Relaxed structures: TaMo3S8

Biaxial strain was applied to TaMo3S8 in the (0001) plane. Positive strain is tensile. The atoms and the rest of the lattice relaxed, so that the only stress is the imposed one.

TaMo3S8 (P-6m2), +4.5% biaxial strain in the (0001) plane, relaxed in PBE+D3(BJ) (VASP):
{"group": "P-6m2", "cell": {"a": 3.332, "c": 23.738}, "sites": [["Mo", "1e", "2/3", "1/3", 0], ["Mo", "2h", "1/3", "2/3", 0.2491], ["S", "2h", "1/3", "2/3", 0.0635], ["S", "2h", "1/3", "2/3", 0.4344], ["S", "2i", "2/3", "1/3", 0.1856], ["S", "2i", "2/3", "1/3", 0.3126], ["Ta", "1f", "2/3", "1/3", 0.5]]}

TaMo3S8 (P-6m2), +4.5% biaxial strain in the (0001) plane, other dimensions held, relaxed in PBE+D3(BJ) (VASP):
{"group": "P-6m2", "cell": {"a": 3.332, "c": 24.035}, "sites": [["Mo", "1e", "2/3", "1/3", 0], ["Mo", "2h", "1/3", "2/3", 0.249], ["S", "2h", "1/3", "2/3", 0.0628], ["S", "2h", "1/3", "2/3", 0.4352], ["S", "2i", "2/3", "1/3", 0.1862], ["S", "2i", "2/3", "1/3", 0.3118], ["Ta", "1f", "2/3", "1/3", 0.5]]}
